Relaxed structures: TiO2

In TiO2, one Ti atom in 8 was replaced by Co or Re. All runs used one cell of 24 atoms, in which the atoms and the lattice relaxed.

Co substituting for Ti in TiO2 (Pbcn), 1 in 8, spin-polarized, relaxed in HSE06:
24
Lattice="-4.522 0 -4.8761 4.5149 0 -4.8694 4.5185 -5.4971 0.0034" pbc="T T T"
Ti 2.253 -3.724 -8.526
Ti -0.036 -0.96 -8.509
O 3.481 -4.856 -7.71
O 3.294 -2.093 -7.711
O 1.241 -3.4 -6.894
O 1.035 -0.654 -6.92
Co 4.514 -4.504 -6.088
Ti 2.249 -1.76 -6.13
O -1.25 -3.4 -5.288
O 3.327 -3.417 -5.276
O -1.044 -0.654 -5.262
O 3.485 -0.65 -5.263
O 5.547 -4.856 -4.465
O 1.035 -4.837 -4.48
O 1.237 -2.111 -4.478
O 5.734 -2.093 -4.465
Ti 2.257 -3.722 -3.653
Ti 0.027 -0.96 -3.673
O 3.478 -4.837 -2.826
O 3.276 -2.111 -2.828
O 1.187 -3.417 -2.03
O 1.028 -0.65 -2.043
Ti 4.518 -4.539 -1.215
Ti 2.264 -1.76 -1.176

Co substituting for Ti in TiO2 (Pbcn), 1 in 8, spin-polarized, relaxed in PBEsol (doubtful):
24
Lattice="-4.525 0 -4.9041 4.4629 0 -4.8464 4.494 -5.4374 0.0289" pbc="T T T"
Ti 2.193 -3.675 -8.517
Ti -0.063 -0.916 -8.473
O 3.219 -2.052 -7.715
O 3.448 -4.757 -7.649
O 1.168 -3.335 -6.91
O 0.974 -0.586 -6.87
Co 4.455 -4.627 -6.065
Ti 2.287 -1.817 -6.067
O 3.288 -3.391 -5.293
O -1.246 -3.335 -5.279
O -1.052 -0.586 -5.318
O 3.43 -0.628 -5.207
O 1.01 -4.804 -4.492
O 5.462 -4.757 -4.481
O 1.214 -2.096 -4.473
O 5.691 -2.052 -4.416
Ti -0.014 -0.916 -3.716
Ti 2.224 -3.69 -3.642
O 3.438 -4.804 -2.792
O 3.233 -2.096 -2.811
O 1.017 -0.628 -2.077
O 1.159 -3.391 -1.991
Ti 4.486 -4.492 -1.19
Ti 2.16 -1.817 -1.217

Co substituting for Ti in TiO2 (Pbcn), 1 in 8, spin-polarized, relaxed in r2SCAN:
24
Lattice="-4.5367 0 -4.89 4.529 0 -4.8828 4.5328 -5.5188 0.0036" pbc="T T T"
Ti 2.26 -3.738 -8.549
Ti -0.022 -0.966 -8.532
O 3.493 -4.871 -7.724
O 3.306 -2.106 -7.732
O 1.239 -3.414 -6.916
O 1.042 -0.655 -6.938
Co 4.528 -4.531 -6.104
Ti 2.261 -1.773 -6.133
O -1.248 -3.414 -5.3
O 3.329 -3.424 -5.288
O -1.052 -0.655 -5.278
O 3.492 -0.65 -5.275
O 1.035 -4.86 -4.489
O 5.563 -4.871 -4.485
O 1.235 -2.117 -4.492
O 5.75 -2.106 -4.477
Ti 2.264 -3.73 -3.663
Ti 0.013 -0.966 -3.684
O 3.492 -4.86 -2.837
O 3.292 -2.117 -2.834
O 1.035 -0.65 -2.051
O 1.198 -3.424 -2.038
Ti 4.532 -4.557 -1.218
Ti 2.266 -1.773 -1.193

Co substituting for Ti in TiO2 (Pbcn), 1 in 8, spin-polarized, relaxed in r2SCAN+rVV10:
24
Lattice="-4.5272 0 -4.8813 4.5194 0 -4.8739 4.5233 -5.5025 0.0037" pbc="T T T"
Ti 2.255 -3.727 -8.534
Ti -0.021 -0.962 -8.517
O 3.484 -4.86 -7.707
O 3.299 -2.104 -7.717
O 1.234 -3.399 -6.905
O 1.041 -0.647 -6.925
Co 4.518 -4.519 -6.093
Ti 2.256 -1.77 -6.12
O -1.244 -3.399 -5.289
O 3.323 -3.409 -5.276
O -1.051 -0.647 -5.269
O 3.483 -0.643 -5.263
O 1.034 -4.851 -4.481
O 5.553 -4.86 -4.48
O 1.23 -2.115 -4.485
O 5.737 -2.104 -4.469
Ti 2.259 -3.718 -3.656
Ti 0.012 -0.962 -3.677
O 3.483 -4.851 -2.831
O 3.287 -2.115 -2.828
O 1.194 -3.409 -2.037
O 1.035 -0.643 -2.049
Ti 4.522 -4.545 -1.216
Ti 2.261 -1.77 -1.193

Re substituting for Ti in TiO2 (Pbcn), 1 in 8, spin-polarized, relaxed in HSE06:
24
Lattice="-4.536 0 -4.9244 4.5299 0 -4.9185 4.5329 -5.5102 0.0029" pbc="T T T"
Ti 0 -0.968 -8.665
Ti 2.261 -3.696 -8.611
O 3.477 -4.846 -7.827
O 3.297 -2.095 -7.768
O 1.227 -3.404 -6.974
O 1.049 -0.658 -7.009
Re 4.529 -4.681 -6.149
Ti 2.282 -1.838 -6.111
O -1.235 -3.404 -5.33
O 3.279 -3.367 -5.299
O -1.057 -0.658 -5.295
O 3.498 -0.646 -5.327
O 1.026 -4.848 -4.524
O 5.581 -4.846 -4.471
O 1.223 -2.078 -4.522
O 5.762 -2.095 -4.53
Ti 2.264 -3.717 -3.69
Ti -0.007 -0.968 -3.638
O 3.502 -4.848 -2.855
O 3.305 -2.078 -2.857
O 1.249 -3.367 -2.081
O 1.031 -0.646 -2.053
Ti 2.246 -1.838 -1.268
Ti 4.532 -4.531 -1.227

Re substituting for Ti in TiO2 (Pbcn), 1 in 8, spin-polarized, relaxed in PBEsol:
24
Lattice="-4.5486 0 -4.9335 4.5265 0 -4.9129 4.5376 -5.5127 0.0103" pbc="T T T"
Ti -0.015 -0.953 -8.674
Ti 2.249 -3.679 -8.61
O 3.468 -4.834 -7.793
O 3.29 -2.096 -7.773
O 1.213 -3.402 -6.968
O 1.042 -0.655 -7
Re 4.524 -4.695 -6.144
Ti 2.266 -1.849 -6.114
O -1.241 -3.402 -5.34
O 3.291 -3.402 -5.327
O -1.07 -0.655 -5.308
O 3.491 -0.647 -5.319
O 1.018 -4.849 -4.516
O 5.579 -4.834 -4.495
O 1.225 -2.08 -4.513
O 5.757 -2.096 -4.515
Ti 2.26 -3.701 -3.687
Ti -0.013 -0.953 -3.634
O 3.503 -4.849 -2.858
O 3.296 -2.08 -2.861
O 1.03 -0.647 -2.055
O 1.23 -3.402 -2.047
Ti 2.255 -1.849 -1.26
Ti 4.535 -4.545 -1.221

Re substituting for Ti in TiO2 (Pbcn), 1 in 8, spin-polarized, relaxed in r2SCAN:
24
Lattice="-4.5519 0 -4.9426 4.5403 0 -4.9317 4.5461 -5.5321 0.0055" pbc="T T T"
Ti -0.006 -0.97 -8.695
Ti 2.263 -3.706 -8.637
O 3.482 -4.861 -7.836
O 3.305 -2.105 -7.793
O 1.222 -3.414 -6.994
O 1.051 -0.657 -7.027
Re 4.539 -4.7 -6.166
Ti 2.281 -1.846 -6.131
O -1.236 -3.414 -5.349
O 3.295 -3.391 -5.326
O -1.065 -0.657 -5.316
O 3.501 -0.647 -5.339
O 1.029 -4.869 -4.536
O 5.596 -4.861 -4.496
O 1.225 -2.089 -4.533
O 5.773 -2.105 -4.539
Ti 2.269 -3.729 -3.7
Ti -0.009 -0.97 -3.648
O 3.508 -4.869 -2.864
O 3.313 -2.089 -2.868
O 1.243 -3.391 -2.074
O 1.037 -0.647 -2.062
Ti 2.256 -1.846 -1.269
Ti 4.545 -4.55 -1.229

Re substituting for Ti in TiO2 (Pbcn), 1 in 8, spin-polarized, relaxed in r2SCAN+rVV10:
24
Lattice="-4.5395 0 -4.9344 4.5293 0 -4.9247 4.5344 -5.5185 0.0048" pbc="T T T"
Ti -0.006 -0.967 -8.683
Ti 2.258 -3.696 -8.624
O 3.473 -4.854 -7.825
O 3.299 -2.105 -7.78
O 1.218 -3.402 -6.985
O 1.051 -0.653 -7.019
Re 4.528 -4.687 -6.157
Ti 2.274 -1.842 -6.125
O -1.231 -3.402 -5.339
O 3.291 -3.379 -5.317
O -1.064 -0.653 -5.304
O 3.489 -0.64 -5.332
O 1.029 -4.861 -4.53
O 5.583 -4.854 -4.489
O 1.22 -2.088 -4.527
O 5.757 -2.105 -4.534
Ti 2.263 -3.718 -3.695
Ti -0.007 -0.967 -3.641
O 3.498 -4.861 -2.859
O 3.306 -2.088 -2.863
O 1.236 -3.379 -2.073
O 1.037 -0.64 -2.058
Ti 2.253 -1.842 -1.265
Ti 4.533 -4.541 -1.228
